Relaxed structures: CdZnSe2

Films of CdZnSe2 with (11-20) faces were cut to different thicknesses. Each has the bulk's composition, and bare surfaces. Indices refer to the conventional cell of the ordered crystal (R3m). On the cubic axes of the simpler crystal in which Zn and Cd aren't told apart, (11-20) is of the type {110}. The in-plane lattice was held at the bulk's, and all atoms relaxed.

CdZnSe2 (R3m), relaxed in r2SCAN (VASP):
{"group": "R3m", "cell": {"a": 4.157, "c": 41.248}, "sites": [["Cd", "3a", 0, 0, 0.2539], ["Cd", "3a", 0, 0, 0.4979], ["Se", "3a", 0, 0, 0.0623], ["Se", "3a", 0, 0, 0.318], ["Se", "3a", 0, 0, 0.5618], ["Se", "3a", 0, 0, 0.8062], ["Zn", "3a", 0, 0, 0.0029], ["Zn", "3a", 0, 0, 0.747]]}

The (11-20) surface of CdZnSe2 (R3m), 4.1 Å film, relaxed in r2SCAN (VASP):
16
Lattice="13.959 0.0039 0 -1.2401 7.0931 0 0 0 15.0666" pbc="T T F"
Se 7.29 4.989 6.178
Se 3.344 6.945 6.156
Se 0.561 1.603 6.448
Se 10.863 3.239 6.46
Cd 5.76 6.862 7.142
Zn 9.467 5.065 7.17
Cd 3.04 1.636 7.267
Zn 13.112 3.369 7.27
Cd 2.42 5.182 7.8
Zn 12.492 6.916 7.796
Zn 10.087 1.519 7.896
Cd 6.38 3.315 7.924
Se -0.059 5.149 8.618
Se 10.242 6.786 8.607
Se 7.91 1.443 8.889
Se 3.964 3.399 8.91

The (11-20) surface of CdZnSe2 (R3m), 4.1 Å film, relaxed in PBEsol (Quantum ESPRESSO):
16
Lattice="13.844 0.0003 0 -1.2317 7.0451 0 0 0 15.0666" pbc="T T F"
Se 7.221 4.956 6.183
Se 3.304 6.88 6.154
Se 0.559 1.591 6.422
Se 10.777 3.216 6.442
Cd 5.701 6.819 7.146
Zn 9.393 5.033 7.176
Cd 3.016 1.621 7.257
Zn 13.014 3.35 7.275
Cd 2.401 5.143 7.81
Zn 12.399 6.872 7.791
Zn 10.009 1.511 7.89
Cd 6.317 3.296 7.921
Se -0.057 5.113 8.644
Se 10.161 6.739 8.625
Se 7.837 1.433 8.883
Se 3.92 3.357 8.912

The (11-20) surface of CdZnSe2 (R3m), 6.2 Å film, relaxed in r2SCAN (VASP):
24
Lattice="13.959 0.0039 0 -1.2401 7.0931 0 0 0 17.1332" pbc="T T F"
Se 7.263 4.869 6.219
Se 3.198 6.637 6.193
Se 0.421 1.39 6.458
Se 10.821 3.16 6.472
Cd 2.979 1.583 6.826
Cd 5.713 6.873 6.764
Zn 13.131 3.351 7.037
Zn 9.508 5.105 6.978
Zn 13.916 0.192 8.567
Se 7.876 1.445 8.567
Zn 10.304 1.959 8.567
Se 3.973 3.278 8.567
Cd 6.619 3.786 8.567
Se -0.053 5.072 8.567
Cd 2.619 5.57 8.567
Se 10.223 6.799 8.567
Zn 13.131 3.351 10.096
Zn 9.508 5.105 10.155
Cd 2.979 1.583 10.307
Cd 5.713 6.873 10.37
Se 0.421 1.39 10.676
Se 10.821 3.16 10.661
Se 7.263 4.869 10.915
Se 3.198 6.637 10.941

The (11-20) surface of CdZnSe2 (R3m), 6.2 Å film, relaxed in PBEsol (Quantum ESPRESSO):
24
Lattice="13.844 0.0003 0 -1.2317 7.0451 0 0 0 17.1332" pbc="T T F"
Se 7.194 4.828 6.225
Se 3.166 6.586 6.202
Se 0.422 1.375 6.456
Se 10.727 3.121 6.469
Cd 5.659 6.817 6.797
Cd 2.959 1.566 6.861
Zn 9.43 5.061 6.998
Zn 13.025 3.324 7.056
Zn 13.806 0.207 8.567
Se 7.807 1.444 8.567
Zn 10.222 1.946 8.567
Se 3.943 3.27 8.567
Cd 6.568 3.774 8.567
Se -0.052 5.052 8.567
Cd 2.593 5.543 8.567
Se 10.142 6.758 8.567
Zn 13.025 3.324 10.077
Zn 9.43 5.061 10.135
Cd 2.959 1.566 10.273
Cd 5.659 6.817 10.336
Se 0.422 1.375 10.678
Se 10.727 3.121 10.664
Se 7.194 4.828 10.909
Se 3.166 6.586 10.931

The (11-20) surface of CdZnSe2 (R3m), 8.3 Å film, relaxed in r2SCAN (VASP):
32
Lattice="13.959 0.0039 0 -1.2401 7.0931 0 0 0 19.1999" pbc="T T F"
Se 7.307 4.913 6.12
Se 3.212 6.669 6.073
Se 0.407 1.377 6.469
Se 10.826 3.153 6.483
Cd 5.694 6.823 6.828
Cd 2.954 1.508 6.941
Zn 9.5 5.069 7.067
Zn 13.108 3.297 7.166
Cd 6.541 3.678 8.302
Cd 2.545 5.464 8.31
Zn 13.872 0.116 8.486
Zn 10.259 1.863 8.462
Se 7.846 1.398 8.612
Se 3.925 3.229 8.632
Se -0.089 5.021 8.655
Se 10.203 6.745 8.653
Se 0.531 1.474 10.544
Se 10.823 3.198 10.546
Se 7.226 4.945 10.588
Se 3.305 6.775 10.568
Zn 13.252 3.663 10.714
Zn 9.639 5.41 10.738
Cd 7.161 0.132 10.898
Cd 3.166 1.917 10.89
Zn 12.488 6.844 12.034
Zn 10.12 1.523 12.133
Cd 2.334 5.055 12.259
Cd 6.314 3.277 12.372
Se -0.213 4.923 12.731
Se 10.206 6.7 12.717
Se 7.927 1.367 13.08
Se 3.832 3.123 13.127

The (11-20) surface of CdZnSe2 (R3m), 8.3 Å film, relaxed in PBEsol (Quantum ESPRESSO):
32
Lattice="13.844 0.0003 0 -1.2317 7.0451 0 0 0 19.1999" pbc="T T F"
Se 7.232 4.874 6.132
Se 3.183 6.622 6.09
Se 0.407 1.365 6.469
Se 10.727 3.123 6.491
Cd 5.64 6.768 6.876
Cd 2.932 1.489 6.982
Zn 9.409 5.031 7.098
Zn 12.998 3.269 7.195
Cd 6.482 3.652 8.305
Cd 2.527 5.428 8.314
Zn 13.776 0.115 8.485
Zn 10.179 1.855 8.478
Se 7.777 1.392 8.631
Se 3.891 3.209 8.648
Se -0.08 4.991 8.672
Se 10.124 6.705 8.663
Se 0.536 1.468 10.528
Se 10.74 3.182 10.537
Se 7.161 4.915 10.568
Se 3.275 6.731 10.551
Zn 13.16 3.637 10.715
Zn 9.563 5.377 10.722
Cd 7.098 0.13 10.895
Cd 3.143 1.905 10.886
Zn 12.382 6.792 12.005
Zn 10.025 1.508 12.102
Cd 2.316 5.011 12.218
Cd 6.256 3.245 12.324
Se -0.209 4.887 12.731
Se 10.111 6.645 12.709
Se 7.847 1.352 13.068
Se 3.799 3.099 13.11

The (11-20) surface of CdZnSe2 (R3m), 10.3 Å film, relaxed in r2SCAN (VASP):
40
Lattice="13.959 0.0039 0 -1.2401 7.0931 0 0 0 21.2665" pbc="T T F"
Se 7.317 4.875 6.115
Se 3.178 6.584 6.065
Se 0.375 1.339 6.505
Se 10.817 3.136 6.527
Cd 5.676 6.782 6.727
Cd 2.937 1.462 6.836
Zn 9.501 5.067 7.065
Zn 13.105 3.286 7.166
Cd 6.563 3.683 8.342
Cd 2.532 5.456 8.368
Se 7.851 1.387 8.476
Zn 10.263 1.876 8.542
Se 3.935 3.218 8.47
Zn 13.869 0.117 8.565
Se 10.199 6.748 8.646
Se -0.101 5.012 8.65
Cd 7.084 0.081 10.633
Se 0.489 1.422 10.633
Cd 3.13 1.914 10.633
Se 10.816 3.162 10.633
Zn 13.258 3.633 10.633
Se 7.222 4.906 10.633
Zn 9.638 5.378 10.633
Se 3.227 6.714 10.633
Se -0.101 5.012 12.616
Se 10.199 6.748 12.62
Zn 13.869 0.117 12.702
Zn 10.263 1.876 12.724
Se 7.851 1.387 12.79
Se 3.935 3.218 12.797
Cd 6.563 3.683 12.924
Cd 2.532 5.456 12.898
Zn 13.105 3.286 14.101
Zn 9.501 5.067 14.202
Cd 2.937 1.462 14.431
Cd 5.676 6.782 14.539
Se 10.817 3.136 14.739
Se 0.375 1.339 14.761
Se 7.317 4.875 15.151
Se 3.178 6.584 15.202

The (11-20) surface of CdZnSe2 (R3m), 10.3 Å film, relaxed in PBEsol (Quantum ESPRESSO):
40
Lattice="13.844 0.0003 0 -1.2317 7.0451 0 0 0 21.2665" pbc="T T F"
Se 7.237 4.833 6.137
Se 3.148 6.541 6.091
Se 0.369 1.319 6.52
Se 10.716 3.101 6.538
Cd 5.622 6.731 6.782
Cd 2.91 1.445 6.888
Zn 9.407 5.024 7.099
Zn 12.99 3.252 7.201
Cd 6.504 3.66 8.359
Cd 2.515 5.429 8.382
Se 7.787 1.384 8.499
Se 3.9 3.206 8.491
Zn 13.771 0.115 8.584
Zn 10.192 1.859 8.56
Se -0.091 4.983 8.664
Se 10.12 6.701 8.663
Cd 7.022 0.082 10.633
Se 0.495 1.415 10.633
Cd 3.113 1.904 10.633
Se 10.734 3.14 10.633
Zn 13.167 3.611 10.633
Se 7.151 4.872 10.633
Zn 9.553 5.338 10.633
Se 3.197 6.669 10.633
Se -0.091 4.983 12.602
Se 10.12 6.701 12.604
Zn 13.771 0.115 12.683
Zn 10.192 1.859 12.707
Se 7.787 1.384 12.768
Se 3.9 3.206 12.776
Cd 6.504 3.66 12.908
Cd 2.515 5.429 12.885
Zn 12.99 3.252 14.065
Zn 9.407 5.024 14.167
Cd 2.91 1.445 14.378
Cd 5.622 6.731 14.484
Se 0.369 1.319 14.746
Se 10.716 3.101 14.728
Se 7.237 4.833 15.13
Se 3.148 6.541 15.176
